Relaxed structures: SnGeS2

In SnGeS2, every Ge atom was replaced by Zn, Cd or Pb. Each began in the structure of SnGeS2, and the atoms and the lattice relaxed within its symmetry.

SnGeS2 (P4/mmm), unstable to distortion according to a learned potential, relaxed in LDA (VASP):
{"group": "P4/mmm", "cell": {"a": 3.906, "c": 5.523}, "sites": [["Ge", "1d", 0.5, 0.5, 0.5], ["S", "1b", 0, 0, 0.5], ["S", "1c", 0.5, 0.5, 0], ["Sn", "1a", 0, 0, 0]]}

SnZnS2 (P4/mmm), unstable to distortion according to a learned potential, relaxed in r2SCAN (VASP):
{"group": "P4/mmm", "cell": {"a": 3.867, "c": 5.435}, "sites": [["S", "1b", 0, 0, 0.5], ["S", "1c", 0.5, 0.5, 0], ["Sn", "1a", 0, 0, 0], ["Zn", "1d", 0.5, 0.5, 0.5]]}

SnZnS2 (P4/mmm), unstable to distortion according to a learned potential, relaxed in LDA (VASP):
{"group": "P4/mmm", "cell": {"a": 3.803, "c": 5.35}, "sites": [["S", "1b", 0, 0, 0.5], ["S", "1c", 0.5, 0.5, 0], ["Sn", "1a", 0, 0, 0], ["Zn", "1d", 0.5, 0.5, 0.5]]}

SnCdS2 (P4/mmm), relaxed in r2SCAN (VASP):
{"group": "P4/mmm", "cell": {"a": 3.982, "c": 5.622}, "sites": [["Cd", "1d", 0.5, 0.5, 0.5], ["S", "1b", 0, 0, 0.5], ["S", "1c", 0.5, 0.5, 0], ["Sn", "1a", 0, 0, 0]]}

SnCdS2 (P4/mmm), relaxed in LDA (VASP):
{"group": "P4/mmm", "cell": {"a": 3.908, "c": 5.508}, "sites": [["Cd", "1d", 0.5, 0.5, 0.5], ["S", "1b", 0, 0, 0.5], ["S", "1c", 0.5, 0.5, 0], ["Sn", "1a", 0, 0, 0]]}

SnCdS2 (P4/mmm), held on the lattice of SnGeS2, relaxed in r2SCAN (VASP):
{"group": "P4/mmm", "cell": {"a": 3.975, "c": 5.615}, "sites": [["Cd", "1d", 0.5, 0.5, 0.5], ["S", "1b", 0, 0, 0.5], ["S", "1c", 0.5, 0.5, 0], ["Sn", "1a", 0, 0, 0]]}

SnCdS2 (P4/mmm), held on the lattice of SnGeS2, relaxed in LDA (VASP):
{"group": "P4/mmm", "cell": {"a": 3.909, "c": 5.52}, "sites": [["Cd", "1d", 0.5, 0.5, 0.5], ["S", "1b", 0, 0, 0.5], ["S", "1c", 0.5, 0.5, 0], ["Sn", "1a", 0, 0, 0]]}
